Trigonal YCd2Ge2 from first principles

YCd2Ge2 was derived from YAl2Ge2 (P-3m1) by replacing Al by Cd.

Structure relaxed by PBE in the program VASP. Relaxed separately: the machine-learned potential PET-MAD-S 1.6.

Computing times, on virtual CPUs of a shared server
Method | k-points | One run
PBE (VASP) | 10×10×6 | not given
r2SCAN (GPAW) | 10×10×6 | 4.5 min on 4 CPUs
PET-MAD-S 1.6 | n/a | under 1 s on 1 CPU
One run is the wall time to compute the 5-atom cell from scratch, at fixed geometry with those k-points, plus any analysis of its bands, orbitals and charges, which differs between methods.

The plasma energy is the unscreened one, from the bands' slopes on the Fermi surface, which was sampled on a fine grid of its own, and not on the k-mesh. It is not the plasmon's energy, which is shifted by transitions between bands. Among metals that have been measured, Drude fits to optical data mostly come within 10% of such values for simple and noble metals. They are up to about 40% lower for transition metals and their compounds, and lower still for strongly correlated ones. The mean over directions is a root mean square. The product ρλ of resistivity and mean free path follows from the Fermi surface alone, which was sampled on a fine grid of its own, and not on the k-mesh. It assumes one mean free path λ for all electrons, and gives neither ρ nor λ by itself. The smaller it is, the less resistivity a thin film's or wire's surfaces add. As a guide to real films it is rough: among metals that have been measured, fits to resistivity against thickness match it for some, and are larger for most, at times tenfold. The mean over directions is a harmonic one.

The crystal is trigonal, P-3m1 (No. 164), with a = 4.443 Å, c = 6.934 Å. Its sites are Cd 2d (2/3, 1/3, 0.359); Ge 2d (1/3, 2/3, 0.223); Y 1a (0, 0, 0).

Property | PBE | PET-MAD-S 1.6
Formation energy (eV/atom) | −0.309 | −0.366
Volume per atom (Å³) | 23.71 | 23.23
Drude plasma energy (mean over directions), in eV | 4.86 | n/a
Resistivity times mean free path, ρλ (mean over directions), in 10⁻¹⁶ Ω m² | 16.9 | n/a

It has no band gap in PBE, and the states at the Fermi level are mainly Ge p and Y d.

At 0 K, PET-MAD-S 1.6 finds no imaginary vibration in a supercell of 40 atoms.